Monoclinic Mn2PtCdSb2 from first principles

The starting structure is that of CuMnSb (F-43m), with Cu replaced by equal parts of Pt and Cd in one ordered arrangement.

We optimised the atoms and lattice with plane-wave PBEsol in VASP, keeping the symmetry.

Computing times, on virtual CPUs of a shared server
Method | k-points | One run
PBEsol (VASP) | 7×4×4 | 2.2 min on 16 CPUs
One run is the wall time to compute the 12-atom cell from scratch, at fixed geometry with those k-points, plus any analysis of its bands, orbitals and charges, which differs between methods.

To within 0.02 Å, the relaxed crystal has the higher symmetry Cm. A machine-learned potential finds that this structure, once disturbed, distorts and gains at least 27 meV per atom. In a test of crystals so near a higher symmetry, about one in twenty had stopped over 1 meV per atom short of its minimum. The density of states is a broadened average over interpolated bands, and can be 20% or more from the value at the Fermi level itself. The formation energy's elemental references include antiferromagnetic fcc Mn. Bulk Mn2PtCdSb2 was computed with one antiparallel order, which can lower its symmetry. At its relaxed geometry under PBEsol, the parallel order ends about 45 meV per magnetic atom higher, and no other order was tried.

The crystal is monoclinic (Pm). Its primitive cell in POSCAR format:
Mn2PtCdSb2
1.0
-4.4677 0 0
0 -7.7027 -0.0273
0 -2.5405 7.4813
Mn Cd Sb Pt
4 2 4 2
Direct
0 0.7555 0.7732
0 0.2487 0.2161
0.5 0.2552 0.773
0.5 0.7475 0.2173
0 0.8637 0.3729
0.5 0.3626 0.373
0 0.013 0.9908
0.5 0.9826 0.5212
0.5 0.5127 0.9906
0 0.4834 0.5199
0.5 0.8873 0.8767
0 0.3878 0.8754

Property | PBEsol
Formation energy (eV/atom) | 0.117
Volume per atom (Å³) | 21.48
Density of states within 0.4 eV of E_F (states/eV per atom) | 0.38

It has no band gap in PBEsol. Local-orbital PBE in the program CP2K has no result, as its relaxation didn't settle in 14 steps. Local-orbital vdW-DF2 in the program SIESTA has no result, as its relaxation didn't settle in 14 steps.

In PBEsol it is unstable against its elements.